Relaxed structures: NdO

Films of NdO with (001) faces were cut to different thicknesses. Each has the bulk's composition, and bare surfaces. The in-plane lattice was held at the bulk's, and all atoms relaxed.

The (001) surface of NdO (Fm-3m), 5.0 Å film, spin-polarized, relaxed in PBE (VASP):
4
Lattice="3.56 0 0 0 3.56 0 0 0 15.5173" pbc="T T F"
Nd 1.78 1.78 6.525
O 0 0 6.571
O 1.78 1.78 8.946
Nd 0 0 8.992
